Relaxed structures from a DFT study of As on O's site in LiTaO3 (R3c)

They can include metastable forms and reference structures, such as a clean host or a free molecule. Learned potentials proposed many of the starting structures, and made any amorphous part.

A periodic cell (AsLi16O47Ta16, charge +2, net moment 1 μB), relaxed in DD-RSH-CAM:
80
Lattice="5.1374 -8.8982 0 -5.1374 -8.8982 0 -5.1374 -2.9661 -9.201" pbc="T T T"
Li -2.608 -16.294 -9.185
Ta -2.585 -10.574 -8.568
Ta -5.125 -14.806 -8.503
Ta -7.673 -10.379 -8.5
Ta -5.139 -6.056 -8.526
Li -4.99 -17.81 -7.929
O -1.532 -11.865 -7.713
O -4.338 -4.494 -7.687
O -4.166 -19.593 -7.584
O -4.073 -16.111 -7.572
O -6.743 -15.162 -7.505
O -1.568 -15.063 -7.497
O -4.547 -13.307 -7.511
O -6.655 -11.681 -7.546
O -4.138 -10.609 -7.474
O -7.103 -8.873 -7.474
O -4.051 -7.27 -7.545
O -1.658 -9.161 -7.117
Li -7.526 -13.401 -7.011
Li -2.596 -13.399 -6.897
Li -5.082 -8.895 -6.866
Ta 0.159 -12.184 -6.378
Ta -2.619 -16.33 -6.179
Ta -5.164 -11.833 -6.192
Ta -2.563 -7.319 -6.077
As -1.09 -10.088 -5.688
O -0.977 -13.168 -5.258
O -3.625 -17.54 -5.15
O -3.167 -14.75 -5.236
O -6.195 -13.136 -5.234
O -3.551 -12.117 -5.215
O -5.735 -10.319 -5.2
O -3.614 -8.645 -5.189
O -6.116 -7.621 -5.188
O -3.264 -5.824 -5.209
O -3.538 -3.152 -5.213
O -1.007 -7.403 -5.02
Li -0.06 -14.831 -4.559
Li -5.105 -14.691 -4.609
Li 2.465 -10.344 -4.639
Li -3.089 -10.479 -4.385
Ta -2.58 -13.319 -3.906
Ta -5.2 -8.825 -3.886
Ta -2.547 -4.441 -3.863
Ta 0.008 -8.702 -3.741
O -1.963 -11.73 -3.013
O 0.965 -10.139 -2.958
O -1.653 -17.968 -2.877
O -1.542 -14.59 -2.923
O -4.167 -13.525 -2.89
O 0.953 -13.526 -2.886
O -4.152 -10.125 -2.902
O -4.534 -7.328 -2.903
O 0.747 -7.223 -2.855
O -1.546 -5.676 -2.871
O -1.959 -2.872 -2.949
O -1.568 -9.023 -2.784
Li -0.019 -11.789 -2.366
Li -2.492 -16.249 -2.326
Li -5.109 -11.811 -2.304
Li -2.575 -7.395 -2.273
Ta 0.004 -14.781 -1.625
Ta -2.588 -10.368 -1.589
Ta 2.592 -10.424 -1.629
Ta 0.066 -5.9 -1.53
O -3.594 -11.7 -0.693
O -1.025 -16.052 -0.577
O -0.625 -13.334 -0.558
O 1.53 -11.654 -0.645
O -0.976 -10.64 -0.592
O 1.89 -8.853 -0.642
O -3.162 -8.833 -0.64
O -0.985 -7.191 -0.615
O -0.654 -4.388 -0.62
O -0.966 -1.74 -0.645
O -3.563 -6.135 -0.538
O 1.646 -6.106 -0.5
Li -2.564 -13.253 -0.061
Li -5.118 -8.907 -0.127
Li -0.074 -8.933 -0.019

A periodic cell (AsLi16O47Ta16, charge +1), relaxed in DD-RSH-CAM:
80
Lattice="5.1374 -8.8982 0 -5.1374 -8.8982 0 -5.1374 -2.9661 -9.201" pbc="T T T"
Li -2.578 -16.306 -9.181
Li -5.173 -11.9 -9.2
Ta -5.124 -14.84 -8.499
Ta -2.546 -10.55 -8.513
Ta -7.681 -10.374 -8.494
Ta -5.115 -6.042 -8.533
O -1.501 -11.885 -7.741
O -4.385 -4.472 -7.654
O -4.062 -16.118 -7.557
O -4.04 -7.272 -7.561
O -4.143 -19.576 -7.538
O -6.747 -15.174 -7.525
O -1.566 -15.068 -7.506
O -4.548 -13.325 -7.526
O -6.668 -11.698 -7.542
O -4.131 -10.65 -7.47
O -7.071 -8.876 -7.48
O -1.706 -9.168 -7.102
Li -4.863 -17.816 -7.047
Li -7.572 -13.42 -6.959
Li -2.587 -13.385 -6.89
Li -5.066 -8.916 -6.868
Ta 0.148 -12.128 -6.318
Ta -2.563 -16.302 -6.178
Ta -5.185 -11.878 -6.198
Ta -2.554 -7.359 -6.09
As -1.318 -10.211 -5.551
O -3.613 -17.558 -5.225
O -3.152 -14.778 -5.215
O -6.211 -13.177 -5.244
O -0.962 -13.194 -5.227
O -3.612 -12.236 -5.198
O -5.698 -10.346 -5.189
O -3.678 -8.602 -5.198
O -6.102 -7.612 -5.169
O -3.234 -5.845 -5.213
O -3.513 -3.169 -5.19
O -0.976 -7.433 -5.067
Li -5.098 -14.728 -4.572
Li 2.495 -10.36 -4.625
Li -0.008 -14.822 -4.514
Li -3.272 -10.571 -4.456
Ta -2.556 -13.348 -3.875
Ta -5.194 -8.818 -3.859
Ta 0.02 -8.768 -3.787
Ta -2.547 -4.459 -3.848
O -1.96 -11.762 -2.982
O 0.984 -10.175 -2.967
O -1.667 -17.981 -2.892
O -1.529 -14.624 -2.901
O 0.955 -13.564 -2.893
O -4.148 -13.541 -2.862
O -4.142 -10.127 -2.896
O -4.522 -7.341 -2.883
O 0.725 -7.24 -2.892
O -1.531 -5.697 -2.867
O -1.951 -2.893 -2.939
O -1.532 -9.016 -2.742
Li -2.509 -16.267 -2.271
Li -5.111 -11.828 -2.277
Li -0.002 -11.839 -2.329
Li -2.552 -7.379 -2.249
Ta 0.015 -14.807 -1.563
Ta 2.586 -10.417 -1.613
Ta -2.558 -10.348 -1.592
Ta 0.08 -5.944 -1.541
O -3.582 -11.68 -0.674
O -0.955 -1.756 -0.659
O -1.018 -16.09 -0.594
O -0.629 -13.303 -0.609
O 1.54 -11.673 -0.644
O -0.962 -10.64 -0.589
O 1.924 -8.859 -0.629
O -3.171 -8.838 -0.623
O -0.965 -7.213 -0.596
O -3.498 -6.146 -0.585
O -0.617 -4.408 -0.618
O 1.669 -6.136 -0.508
Li -2.562 -13.255 -0.057
Li -5.131 -8.931 -0.066

A periodic cell (AsLi16O47Ta16, net moment 1 μB), relaxed in DD-RSH-CAM:
80
Lattice="5.1374 -8.8982 0 -5.1374 -8.8982 0 -5.1374 -2.9661 -9.201" pbc="T T T"
Li -2.576 -16.308 -9.179
Li -2.56 -7.412 -9.147
Ta -5.143 -14.833 -8.497
Ta -7.701 -10.381 -8.492
Ta -2.529 -10.436 -8.455
Ta -5.132 -6.023 -8.529
O -1.505 -11.812 -7.694
O -4.412 -4.459 -7.66
O -4.091 -7.238 -7.55
O -4.161 -19.562 -7.531
O -4.108 -16.137 -7.531
O -6.751 -15.086 -7.513
O -1.602 -15.074 -7.522
O -4.523 -13.318 -7.534
O -6.682 -11.699 -7.531
O -4.147 -10.639 -7.477
O -7.085 -8.877 -7.485
O -1.907 -8.873 -7.502
Li -5.037 -17.832 -7.1
Li -7.624 -13.424 -6.914
Li -2.575 -13.363 -6.894
Li -5.085 -8.898 -6.867
Ta 0.13 -12.12 -6.29
Ta -2.598 -16.317 -6.18
Ta -5.183 -11.902 -6.219
Ta -2.521 -7.412 -6.131
O -0.964 -13.271 -5.254
As -1.201 -10.333 -5.268
O -3.582 -17.581 -5.175
O -3.176 -14.797 -5.211
O -6.181 -13.183 -5.23
O -3.581 -12.235 -5.229
O -5.66 -10.361 -5.186
O -3.688 -8.599 -5.226
O -6.111 -7.626 -5.184
O -3.2 -5.86 -5.238
O -3.479 -3.199 -5.221
O -0.956 -7.488 -5.105
Li -5.104 -14.765 -4.563
Li -3.374 -10.483 -4.64
Li 2.518 -10.396 -4.583
Li -5.114 -5.951 -4.573
Ta -2.561 -13.353 -3.877
Ta -5.203 -8.808 -3.863
Ta -2.55 -4.468 -3.86
Ta 0.062 -8.794 -3.74
O -1.652 -17.992 -2.894
O -1.543 -14.637 -2.901
O 0.948 -13.564 -2.908
O -4.166 -13.524 -2.889
O -1.943 -11.821 -2.92
O 1.022 -10.175 -2.898
O -4.098 -10.12 -2.938
O -4.506 -7.336 -2.904
O 0.724 -7.206 -2.903
O -1.545 -5.723 -2.883
O -1.965 -2.902 -2.939
O -1.493 -8.995 -2.677
Li -5.124 -11.819 -2.289
Li 0.009 -11.841 -2.337
Li -2.55 -7.384 -2.247
Li 2.606 -7.374 -2.208
Ta 0.002 -14.812 -1.575
Ta -2.559 -10.365 -1.597
Ta 2.581 -10.39 -1.562
Ta 0.055 -5.928 -1.554
O -3.578 -11.682 -0.668
O -0.928 -1.726 -0.658
O -1.008 -16.11 -0.629
O -0.611 -13.306 -0.605
O 1.565 -11.68 -0.61
O -0.946 -10.639 -0.595
O -3.178 -8.852 -0.611
O 1.943 -8.842 -0.637
O -0.978 -7.197 -0.588
O -3.506 -6.155 -0.592
O 1.643 -6.151 -0.565
O -0.635 -4.384 -0.642
Li -0.001 -8.908 -0.037
Li -0.003 -0.027 -0.025

A periodic cell (AsLi16O47Ta16, charge -1), relaxed in DD-RSH-CAM:
80
Lattice="5.1374 -8.8982 0 -5.1374 -8.8982 0 -5.1374 -2.9661 -9.201" pbc="T T T"
Li -2.555 -16.296 -9.154
Li -5.129 -3.011 -9.194
Li -2.552 -7.465 -9.112
Ta -5.148 -14.838 -8.473
Ta -2.558 -10.45 -8.514
Ta -7.664 -10.388 -8.507
Ta -5.099 -6.025 -8.461
O -1.53 -11.812 -7.714
O -1.97 -8.765 -7.736
O -4.136 -19.593 -7.59
O -4.469 -4.439 -7.58
O -4.112 -16.163 -7.521
O -6.714 -15.108 -7.461
O -1.609 -15.088 -7.51
O -4.506 -13.32 -7.518
O -6.663 -11.7 -7.534
O -4.146 -10.619 -7.483
O -7.085 -8.884 -7.477
O -4.092 -7.229 -7.484
Li -5.005 -17.914 -7.282
Li -2.562 -13.379 -6.904
Li -2.561 -4.614 -6.858
Li -5.076 -8.871 -6.827
Ta 0.045 -11.989 -6.26
Ta -2.609 -16.329 -6.16
Ta -5.169 -11.888 -6.213
Ta -2.36 -7.61 -6.113
As -1.186 -10.107 -5.434
O -3.182 -14.793 -5.212
O -0.996 -13.256 -5.248
O -6.173 -13.141 -5.211
O -3.57 -12.197 -5.216
O -5.676 -10.349 -5.193
O -3.7 -8.6 -5.196
O -6.11 -7.619 -5.176
O -3.137 -5.914 -5.218
O -3.531 -3.196 -5.216
O -3.534 -17.585 -5.121
O -0.888 -7.322 -5.006
Li -5.072 -5.969 -4.702
Li -3.257 -10.505 -4.553
Li -5.066 -14.695 -4.538
Li 2.52 -10.43 -4.54
Ta -2.534 -13.35 -3.888
Ta -5.192 -8.819 -3.862
Ta -2.585 -4.531 -3.917
Ta 0.055 -8.807 -3.73
O -1.644 -18.001 -2.893
O -1.562 -14.641 -2.888
O 0.925 -13.569 -2.926
O -4.182 -13.525 -2.915
O -1.958 -11.833 -2.892
O 1.007 -10.181 -2.877
O -4.1 -10.137 -2.919
O -4.5 -7.35 -2.893
O 0.724 -7.222 -2.884
O -1.998 -2.908 -2.944
O -1.57 -5.701 -2.848
O -1.508 -9.005 -2.669
Li 0.003 -11.849 -2.357
Li -0.009 -2.939 -2.265
Li -2.545 -7.397 -2.242
Li 2.586 -7.389 -2.221
Ta 0.008 -14.815 -1.589
Ta -2.558 -10.377 -1.578
Ta 2.607 -10.435 -1.577
Ta 0.044 -5.906 -1.58
O 1.941 -8.842 -0.657
O -0.917 -1.734 -0.654
O -0.993 -16.118 -0.64
O -0.584 -13.3 -0.609
O -3.561 -11.676 -0.611
O 1.584 -11.681 -0.584
O -0.942 -10.64 -0.572
O -3.175 -8.861 -0.613
O -0.976 -7.202 -0.602
O -3.503 -6.152 -0.594
O 1.631 -6.166 -0.613
O -0.609 -4.379 -0.613
Li 0.008 -8.926 -0.064
